Crystal record: W2In2BC (Amm2)

W2In2BC was derived from W2Al2BC (Amm2; itself made from MoAlB by substitution) by replacing Al by In.

We optimised the atoms and lattice with plane-wave PBEsol in VASP, keeping the symmetry. We then ran LAK (VASP) on the result. For comparison we relaxed it with the machine-learned potential PET-MAD-S 1.6.

Computing times, on virtual CPUs of a shared server
Method | k-points | One run
PBEsol (VASP) | 12×11×11 | 3.6 min on 4 CPUs
LAK (VASP) | 12×11×11 | 6.7 min on 12 CPUs
PET-MAD-S 1.6 | n/a | under 1 s on 1 CPU
One run is the wall time to compute the 6-atom cell from scratch, at fixed geometry with those k-points, plus any analysis of its bands, orbitals and charges, which differs between methods.

The cell's proportions changed by 56% as it relaxed. A machine-learned potential finds that this structure, once disturbed, distorts and gains at least 131 meV per atom. The density of states is a broadened average over interpolated bands, and can be 20% or more from the value at the Fermi level itself. The formation energy's elemental references include diamond-cubic C.

Orthorhombic, Amm2 (No. 38), with a = 2.988 Å, b = 3.015 Å, c = 19.347 Å
B 2a (0, 0, 0.4717)
C 2b (1/2, 0, 0.5258)
In 2b (1/2, 0, 0.6816), 2a (0, 0, 0.3221)
W 2a (0, 0, 0.0631), 2b (1/2, 0, 0.9357)

At 0 K, PET-MAD-S 1.6 finds it unstable against strain. In PBEsol it is unstable against its elements.

Property | Method and value
Formation energy (eV/atom) | PBEsol gives 0.336, PET-MAD-S 1.6 gives 0.353
Volume per atom (Å³) | PBEsol gives 14.52, PET-MAD-S 1.6 gives 14.60
Density of states at E_F (states/eV per atom) | PBEsol gives 0.47, LAK gives 0.40

It has no band gap in PBEsol, and the states at the Fermi level are mainly W d.